Sn2GeSi (I212121)

The starting structure is that of Si (Fd-3m), with 1/2 of the Si replaced by Sn and 1/4 of the Si replaced by Ge in one ordered arrangement.

The geometry is from PBEsol (GPAW, 550 eV cutoff) under symmetry constraints. Values from the machine-learned potential PET-OMat-S follow a separate relaxation.

Computing times, on virtual CPUs of a shared server
Method | k-points | One run
PBEsol (GPAW) | 8×8×8 | 2.9 min on 8 CPUs
PET-OMat-S | n/a | under 1 s on 1 CPU
One run is the wall time to compute the 8-atom cell from scratch, at fixed geometry with those k-points, plus any analysis of its bands, orbitals and charges, which differs between methods.

The crystal is orthorhombic (I212121). Its primitive cell in POSCAR format:
Sn2GeSi
1.0
-3.0211 3.0185 6.0234
3.0211 -3.0185 6.0234
3.0211 3.0185 -6.0234
Si Ge Sn
2 2 4
Direct
0.3845 0.6345 0.75
0.1155 0.8655 0.25
0.75 0.9698 0.2198
0.25 0.5302 0.2802
0.8824 0.1325 0.75
0.032 0.75 0.782
0.6176 0.3676 0.25
0.468 0.25 0.718

Property | Method and value
Formation energy (eV/atom) | PBEsol gives 0.081, PET-OMat-S gives 0.095
Volume per atom (Å³) | PBEsol gives 27.46, PET-OMat-S gives 28.68
Bulk modulus (GPa) | PET-OMat-S gives 48

It has no band gap in PBEsol.

At 0 K, PET-OMat-S finds no imaginary vibration in a supercell of 64 atoms. In PBEsol it is unstable against its elements.